Relaxed structures: GeSi2O6

A uniaxial stress strained GeSi2O6 along [001]. Positive strain is tensile. Indices refer to the conventional cell of the ordered crystal (C2). On the hexagonal axes of the simpler crystal in which Si and Ge aren't told apart, [001] is of the type <0001>. The atoms and the rest of the lattice relaxed, so that the only stress is the imposed one.

GeSi2O6 (C2), -2% uniaxial strain along [001], relaxed in PBE:
{"group": "C2", "cell": {"a": 8.862, "b": 5.015, "c": 5.461, "beta": 90.69}, "sites": [["Ge", "2a", 0, 0.4679, 0], ["O", "4c", 0.0678, 0.673, 0.7653], ["O", "4c", 0.1434, 0.2593, 0.1136], ["O", "4c", 0.2135, 0.0669, 0.554], ["Si", "4c", 0.2318, 0.7668, 0.6635]]}

GeSi2O6 (C2), -1% uniaxial strain along [001], relaxed in PBE:
{"group": "C2", "cell": {"a": 8.833, "b": 5.007, "c": 5.517, "beta": 90.67}, "sites": [["Ge", "2a", 0, 0.4691, 0], ["O", "4c", 0.0679, 0.673, 0.7663], ["O", "4c", 0.1431, 0.2604, 0.1154], ["O", "4c", 0.2133, 0.0657, 0.552], ["Si", "4c", 0.2321, 0.7664, 0.6632]]}

GeSi2O6 (C2), +1% uniaxial strain along [001], relaxed in PBE:
{"group": "C2", "cell": {"a": 8.781, "b": 4.992, "c": 5.628, "beta": 90.64}, "sites": [["Ge", "2a", 0, 0.4717, 0], ["O", "4c", 0.0685, 0.6733, 0.7686], ["O", "4c", 0.1422, 0.2627, 0.1193], ["O", "4c", 0.213, 0.0628, 0.5479], ["Si", "4c", 0.2329, 0.7654, 0.6627]]}

GeSi2O6 (C2), +2% uniaxial strain along [001], relaxed in PBE:
{"group": "C2", "cell": {"a": 8.757, "b": 4.987, "c": 5.684, "beta": 90.63}, "sites": [["Ge", "2a", 0, 0.4732, 0], ["O", "4c", 0.0689, 0.6738, 0.77], ["O", "4c", 0.1416, 0.2641, 0.1213], ["O", "4c", 0.2128, 0.0607, 0.5455], ["Si", "4c", 0.2333, 0.7648, 0.6625]]}

GeSi2O6 (C2), +2% uniaxial strain along [001], relaxed in r2SCAN:
{"group": "C2", "cell": {"a": 8.593, "b": 4.891, "c": 5.598, "beta": 90.55}, "sites": [["Ge", "2a", 0, 0.4672, 0], ["O", "4c", 0.0649, 0.6685, 0.7654], ["O", "4c", 0.1451, 0.259, 0.1169], ["O", "4c", 0.2119, 0.0713, 0.553], ["Si", "4c", 0.231, 0.7676, 0.6624]]}

GeSi2O6 (C2), +2% uniaxial strain along [001], other dimensions held, relaxed in PBE:
{"group": "C2", "cell": {"a": 8.806, "b": 4.999, "c": 5.684, "beta": 90.67}, "sites": [["Ge", "2a", 0, 0.4743, 0], ["O", "4c", 0.0706, 0.6747, 0.7719], ["O", "4c", 0.1403, 0.2655, 0.1227], ["O", "4c", 0.2133, 0.0585, 0.5441], ["Si", "4c", 0.234, 0.7641, 0.6628]]}
